Relaxed structures: YSc4N5

Biaxial strain was applied to YSc4N5 in the (10-10) plane. Positive strain is tensile. Indices refer to the conventional cell of the ordered crystal (R-3m). On the cubic axes of the simpler crystal in which Sc and Y aren't told apart, (10-10) is of the type {211}. The atoms and the rest of the lattice relaxed, so that the only stress is the imposed one.

YSc4N5 (R-3m), -1.6% biaxial strain in the (10-10) plane, relaxed in PBEsol (Quantum ESPRESSO):
{"group": "C2/m", "cell": {"a": 5.614, "b": 3.163, "c": 13.051, "beta": 98.26}, "sites": [["N", "2d", 0, 0.5, 0.5], ["N", "4i", 0.1028, 0, 0.3053], ["N", "4i", 0.2055, 0.5, 0.1107], ["Sc", "4i", 0.0961, 0.5, 0.7919], ["Sc", "4i", 0.1987, 0, 0.5973], ["Y", "2a", 0, 0, 0]]}

YSc4N5 (R-3m), -0.8% biaxial strain in the (10-10) plane, relaxed in PBEsol (Quantum ESPRESSO):
{"group": "C2/m", "cell": {"a": 5.59, "b": 3.189, "c": 13.154, "beta": 98.16}, "sites": [["N", "2d", 0, 0.5, 0.5], ["N", "4i", 0.1023, 0, 0.3053], ["N", "4i", 0.2045, 0.5, 0.1105], ["Sc", "4i", 0.0967, 0.5, 0.792], ["Sc", "4i", 0.1989, 0, 0.5974], ["Y", "2a", 0, 0, 0]]}

YSc4N5 (R-3m), +0.8% biaxial strain in the (10-10) plane, relaxed in PBEsol (Quantum ESPRESSO):
{"group": "C2/m", "cell": {"a": 5.546, "b": 3.24, "c": 13.358, "beta": 97.93}, "sites": [["N", "2d", 0, 0.5, 0.5], ["N", "4i", 0.1012, 0, 0.3051], ["N", "4i", 0.2024, 0.5, 0.1102], ["Sc", "4i", 0.098, 0.5, 0.7922], ["Sc", "4i", 0.1994, 0, 0.5974], ["Y", "2a", 0, 0, 0]]}

YSc4N5 (R-3m), +1.6% biaxial strain in the (10-10) plane, relaxed in PBEsol (Quantum ESPRESSO):
{"group": "C2/m", "cell": {"a": 5.525, "b": 3.266, "c": 13.46, "beta": 97.79}, "sites": [["N", "2d", 0, 0.5, 0.5], ["N", "4i", 0.1006, 0, 0.305], ["N", "4i", 0.2013, 0.5, 0.1101], ["Sc", "4i", 0.0987, 0.5, 0.7923], ["Sc", "4i", 0.1996, 0, 0.5975], ["Y", "2a", 0, 0, 0]]}

YSc4N5 (R-3m), +1.6% biaxial strain in the (10-10) plane, other dimensions held, relaxed in PBEsol (Quantum ESPRESSO):
{"group": "C2/m", "cell": {"a": 5.568, "b": 3.266, "c": 13.464, "beta": 97.92}, "sites": [["N", "2d", 0, 0.5, 0.5], ["N", "4i", 0.101, 0, 0.305], ["N", "4i", 0.202, 0.5, 0.11], ["Sc", "4i", 0.0983, 0.5, 0.7924], ["Sc", "4i", 0.1995, 0, 0.5975], ["Y", "2a", 0, 0, 0]]}
